Relaxed structures: SnO2

Biaxial strain was applied to SnO2 in the (001) plane. Positive strain is tensile. The atoms and the rest of the lattice relaxed, so that the only stress is the imposed one.

SnO2 (Pbca), relaxed in HSE06 (our DFT code):
{"group": "Pbca", "cell": {"a": 5.07, "b": 9.983, "c": 5.144}, "sites": [["O", "8c", 0.0118, 0.0226, 0.2583], ["O", "8c", 0.1354, 0.21, 0.8671], ["Sn", "8c", 0.2279, 0.618, 0.5297]]}

SnO2 (Pbca), relaxed in optPBE-vdW (VASP):
{"group": "Pbca", "cell": {"a": 5.169, "b": 10.169, "c": 5.25}, "sites": [["O", "8c", 0.0057, 0.0226, 0.2594], ["O", "8c", 0.1387, 0.2087, 0.8709], ["Sn", "8c", 0.2283, 0.6181, 0.5309]]}

SnO2 (Pbca), relaxed in r2SCAN+rVV10 (our DFT code):
{"group": "Pbca", "cell": {"a": 5.066, "b": 9.976, "c": 5.153}, "sites": [["O", "8c", 0.0053, 0.0231, 0.2597], ["O", "8c", 0.1383, 0.2087, 0.8709], ["Sn", "8c", 0.2292, 0.6176, 0.5309]]}

SnO2 (Pbca), relaxed in CAM-B3LYP (our DFT code) (doubtful: the result may have an error that comes from the set-up or the analysis):
{"group": "Pbca", "cell": {"a": 5.005, "b": 5.274, "c": 10.268}, "sites": [["O", "8c", 0.1718, 0.648, 0.2883], ["O", "8c", 0.2394, 0.0856, 0.0314], ["Sn", "8c", 0.0009, 0.1771, 0.8732]]}

SnO2 (Pbca), +0.5% biaxial strain in the (001) plane, relaxed in HSE06 (our DFT code):
{"group": "Pbca", "cell": {"a": 5.096, "b": 10.035, "c": 5.121}, "sites": [["O", "8c", 0.0223, 0.0231, 0.2568], ["O", "8c", 0.1357, 0.2099, 0.8633], ["Sn", "8c", 0.2241, 0.6188, 0.5265]]}

SnO2 (Pbca), +0.5% biaxial strain in the (001) plane, relaxed in PBEsol (our DFT code):
{"group": "Pbca", "cell": {"a": 5.119, "b": 10.078, "c": 5.161}, "sites": [["O", "8c", 0.0067, 0.0224, 0.2592], ["O", "8c", 0.1365, 0.2089, 0.8699], ["Sn", "8c", 0.2288, 0.6179, 0.5303]]}

SnO2 (Pbca), +0.5% biaxial strain in the (001) plane, relaxed in r2SCAN (our DFT code):
{"group": "Pbca", "cell": {"a": 5.107, "b": 10.054, "c": 5.147}, "sites": [["O", "8c", 0.0111, 0.0227, 0.2584], ["O", "8c", 0.1366, 0.2094, 0.868], ["Sn", "8c", 0.2276, 0.618, 0.5295]]}

SnO2 (Pbca), +0.5% biaxial strain in the (001) plane, relaxed in optPBE-vdW (VASP):
{"group": "Pbca", "cell": {"a": 5.195, "b": 10.22, "c": 5.232}, "sites": [["O", "8c", 0.0106, 0.0226, 0.2585], ["O", "8c", 0.138, 0.2089, 0.8689], ["Sn", "8c", 0.2268, 0.6184, 0.5294]]}

SnO2 (Pbca), +0.5% biaxial strain in the (001) plane, relaxed in r2SCAN+rVV10 (our DFT code):
{"group": "Pbca", "cell": {"a": 5.091, "b": 10.025, "c": 5.136}, "sites": [["O", "8c", 0.0089, 0.023, 0.2589], ["O", "8c", 0.1377, 0.2089, 0.8693], ["Sn", "8c", 0.228, 0.6179, 0.5297]]}

SnO2 (Pbca), +0.5% biaxial strain in the (001) plane, relaxed in CAM-B3LYP (our DFT code) (doubtful: the result may have an error that comes from the set-up or the analysis):
{"group": "Pbca", "cell": {"a": 4.987, "b": 5.301, "c": 10.319}, "sites": [["O", "8c", 0.1742, 0.649, 0.2882], ["O", "8c", 0.2381, 0.0893, 0.0318], ["Sn", "8c", 0.0005, 0.6737, 0.6272]]}

SnO2 (Pbca), +1% biaxial strain in the (001) plane, relaxed in HSE06 (our DFT code):
{"group": "Pbca", "cell": {"a": 5.098, "b": 5.122, "c": 10.085}, "sites": [["O", "8c", 0.1431, 0.6366, 0.29], ["O", "8c", 0.2455, 0.5361, 0.0244], ["Sn", "8c", 0.0216, 0.2168, 0.8799]]}

SnO2 (Pbca), +1% biaxial strain in the (001) plane, relaxed in PBEsol (our DFT code):
{"group": "Pbca", "cell": {"a": 5.143, "b": 5.144, "c": 10.128}, "sites": [["O", "8c", 0.1316, 0.6359, 0.291], ["O", "8c", 0.2415, 0.5105, 0.0224], ["Sn", "8c", 0.0291, 0.2276, 0.8818]]}

SnO2 (Pbca), +1% biaxial strain in the (001) plane, relaxed in r2SCAN (our DFT code):
{"group": "Pbca", "cell": {"a": 5.127, "b": 5.132, "c": 10.104}, "sites": [["O", "8c", 0.1349, 0.6366, 0.2906], ["O", "8c", 0.2428, 0.519, 0.023], ["Sn", "8c", 0.027, 0.2247, 0.8814]]}

SnO2 (Pbca), +1% biaxial strain in the (001) plane, relaxed in optPBE-vdW (VASP):
{"group": "Pbca", "cell": {"a": 5.212, "b": 5.221, "c": 10.271}, "sites": [["O", "8c", 0.1333, 0.6383, 0.2912], ["O", "8c", 0.2424, 0.5175, 0.0228], ["Sn", "8c", 0.0272, 0.2246, 0.8811]]}

SnO2 (Pbca), +1% biaxial strain in the (001) plane, relaxed in r2SCAN+rVV10 (our DFT code):
{"group": "Pbca", "cell": {"a": 5.116, "b": 10.075, "c": 5.118}, "sites": [["O", "8c", 0.0147, 0.0232, 0.258], ["O", "8c", 0.1375, 0.2089, 0.8672], ["Sn", "8c", 0.2259, 0.6183, 0.5279]]}

SnO2 (Pbca), +1% biaxial strain in the (001) plane, relaxed in CAM-B3LYP (our DFT code) (doubtful: the result may have an error that comes from the set-up or the analysis):
{"group": "Pbca", "cell": {"a": 4.968, "b": 5.327, "c": 10.37}, "sites": [["O", "8c", 0.176, 0.6498, 0.2881], ["O", "8c", 0.2373, 0.0917, 0.0323], ["Sn", "8c", 0.0014, 0.6714, 0.6275]]}

SnO2 (Pbca), +1.5% biaxial strain in the (001) plane, relaxed in HSE06 (our DFT code) (doubtful: the result may have an error that comes from the set-up or the analysis):
{"group": "Pbca", "cell": {"a": 5.07, "b": 5.147, "c": 10.135}, "sites": [["O", "8c", 0.154, 0.6429, 0.2901], ["O", "8c", 0.2493, 0.0562, 0.0274], ["Sn", "8c", 0.0121, 0.2006, 0.8771]]}

SnO2 (Pbca), +1.5% biaxial strain in the (001) plane, relaxed in PBEsol (our DFT code):
{"group": "Pbca", "cell": {"a": 5.123, "b": 5.17, "c": 10.178}, "sites": [["O", "8c", 0.1352, 0.636, 0.2909], ["O", "8c", 0.2429, 0.52, 0.0228], ["Sn", "8c", 0.0262, 0.2242, 0.8811]]}

SnO2 (Pbca), +1.5% biaxial strain in the (001) plane, relaxed in r2SCAN (our DFT code):
{"group": "Pbca", "cell": {"a": 5.101, "b": 5.157, "c": 10.154}, "sites": [["O", "8c", 0.1413, 0.6386, 0.2907], ["O", "8c", 0.2453, 0.5344, 0.0244], ["Sn", "8c", 0.0214, 0.2167, 0.8799]]}

SnO2 (Pbca), +1.5% biaxial strain in the (001) plane, relaxed in optPBE-vdW (VASP):
{"group": "Pbca", "cell": {"a": 5.185, "b": 5.247, "c": 10.322}, "sites": [["O", "8c", 0.1398, 0.6401, 0.2914], ["O", "8c", 0.2447, 0.5332, 0.024], ["Sn", "8c", 0.0217, 0.2169, 0.8798]]}

SnO2 (Pbca), +1.5% biaxial strain in the (001) plane, relaxed in r2SCAN+rVV10 (our DFT code):
{"group": "Pbca", "cell": {"a": 5.097, "b": 5.142, "c": 10.125}, "sites": [["O", "8c", 0.1361, 0.6378, 0.291], ["O", "8c", 0.2434, 0.5237, 0.0236], ["Sn", "8c", 0.0251, 0.2224, 0.881]]}

SnO2 (Pbca), +1.5% biaxial strain in the (001) plane, relaxed in CAM-B3LYP (our DFT code) (doubtful: the result may have an error that comes from the set-up or the analysis):
{"group": "Pbca", "cell": {"a": 4.947, "b": 5.354, "c": 10.421}, "sites": [["O", "8c", 0.177, 0.6514, 0.2882], ["O", "8c", 0.2369, 0.0926, 0.0329], ["Sn", "8c", 0.002, 0.6691, 0.6276]]}

SnO2 (Pbca), +1.5% biaxial strain in the (001) plane, other dimensions held, relaxed in HSE06 (our DFT code) (doubtful: two programs disagree under PBEsol):
{"group": "Pbca", "cell": {"a": 5.142, "b": 5.147, "c": 10.135}, "sites": [["O", "8c", 0.154, 0.6425, 0.2896], ["O", "8c", 0.248, 0.0568, 0.0271], ["Sn", "8c", 0.013, 0.2014, 0.8772]]}

SnO2 (Pbca), +1.5% biaxial strain in the (001) plane, other dimensions held, relaxed in PBEsol (our DFT code) (doubtful: two programs disagree under PBEsol):
{"group": "Pbca", "cell": {"a": 5.17, "b": 10.178, "c": 5.179}, "sites": [["O", "8c", 0.0164, 0.0221, 0.2575], ["O", "8c", 0.1348, 0.2097, 0.8656], ["Sn", "8c", 0.2261, 0.6186, 0.5281]]}

SnO2 (Pbca), +1.5% biaxial strain in the (001) plane, other dimensions held, relaxed in r2SCAN (our DFT code) (doubtful: two programs disagree under PBEsol):
{"group": "Pbca", "cell": {"a": 5.157, "b": 10.154, "c": 5.164}, "sites": [["O", "8c", 0.0266, 0.023, 0.2559], ["O", "8c", 0.1358, 0.2101, 0.8616], ["Sn", "8c", 0.2222, 0.6192, 0.5255]]}

SnO2 (Pbca), +1.5% biaxial strain in the (001) plane, other dimensions held, relaxed in optPBE-vdW (VASP):
{"group": "Pbca", "cell": {"a": 5.247, "b": 10.322, "c": 5.249}, "sites": [["O", "8c", 0.0262, 0.023, 0.256], ["O", "8c", 0.1382, 0.2093, 0.8628], ["Sn", "8c", 0.2211, 0.6196, 0.5251]]}

SnO2 (Pbca), +1.5% biaxial strain in the (001) plane, other dimensions held, relaxed in r2SCAN+rVV10 (our DFT code):
{"group": "Pbca", "cell": {"a": 5.142, "b": 10.125, "c": 5.154}, "sites": [["O", "8c", 0.0209, 0.0229, 0.2569], ["O", "8c", 0.1366, 0.2095, 0.8645], ["Sn", "8c", 0.2244, 0.6187, 0.5268]]}

SnO2 (Pbca), +1.5% biaxial strain in the (001) plane, other dimensions held, relaxed in CAM-B3LYP (our DFT code) (doubtful: the result may have an error that comes from the set-up or the analysis):
{"group": "Pbca", "cell": {"a": 5.005, "b": 5.354, "c": 10.421}, "sites": [["O", "8c", 0.1779, 0.6515, 0.2879], ["O", "8c", 0.2343, 0.0947, 0.033], ["Sn", "8c", 0.0022, 0.6692, 0.6278]]}
